Crystal record: MgMoSe4 (C2/c)

MgMoSe4 was modelled from MgWO4 (C2/c) by replacing O by Se, then replacing W by Mo.

Our DFT code relaxed the cell in r2SCAN+rVV10, with our DFT code's soft PAW datasets, plane waves to 500 eV, Gaussian smearing of 0.1 eV. A copy was also relaxed with rVV10 (our DFT code) and SCAN+rVV10 (VASP).

Computing times, on virtual CPUs of a shared AMD EPYC server
Method | k-points | One run
r2SCAN+rVV10 (our DFT code) | 5×5×6 | 70 s on 2 CPUs
rVV10 (our DFT code) | 5×5×6 | 85 s on 1 CPU
r2SCAN (VASP) | 5×5×6 | not given
SCAN+rVV10 (VASP) | 5×5×6 | not given
PBEsol+DMFT (w2dynamics) | 6×6×6 | not given
One run is the wall time to compute the 12-atom cell from scratch, at fixed geometry with those k-points, plus any analysis of its bands, orbitals and charges, which differs between methods. DMFT's k-points and times are for primitive cells, which can have fewer atoms, and one run covers its bands and all the iterations of its loop.

SCAN+rVV10 is the meta-GGA SCAN with nonlocal correlation for dispersion forces. The density of states is a broadened average over interpolated bands, and can be 20% or more from the value at the Fermi level itself.

Property | r2SCAN+rVV10 | rVV10 | SCAN+rVV10
Formation energy (eV/atom) | −0.562 | −0.450 | −0.512
Volume per atom (Å³) | 24.48 | 25.13 | 24.60
Density of states within 0.4 eV of E_F (states/eV per atom) | 0.34 | 0.41 | 0.34

It has no band gap in r2SCAN+rVV10, and the states at the Fermi level are mainly Mo d and Se p. Dynamical mean-field theory (PBEsol+DMFT in w2dynamics; U = 3.2 eV and J = 0.53 eV on Mo d; a static U of 3 eV on Se p) describes the paramagnet at 600 K. Such results depend on U and J, and some true Mott insulators stay metals. The paramagnet is a Fermi liquid. It has a mass enhancement of 1.1 and no large unscreened d moment.

At 0 K, r2SCAN+rVV10 finds it unstable, with imaginary vibration at the zone centre (down to 46i cm⁻¹).

The crystal is monoclinic (C2/c). Its primitive cell in fractional coordinates:
a, b, c = 8.589, 8.589, 6.228 Å; α, β, γ = 104.3°, 104.3°, 128.8°
Se 0.9356 0.5619 0.7658
Se 0.0644 0.4381 0.2342
Se 0.4381 0.0644 0.7342
Se 0.5619 0.9356 0.2658
Se 0.7708 0.6745 0.2277
Se 0.2292 0.3255 0.7723
Se 0.3255 0.2292 0.2723
Se 0.6745 0.7708 0.7277
Mg 0.9331 0.0669 0.25
Mg 0.0669 0.9331 0.75
Mo 0.4064 0.5936 0.25
Mo 0.5936 0.4064 0.75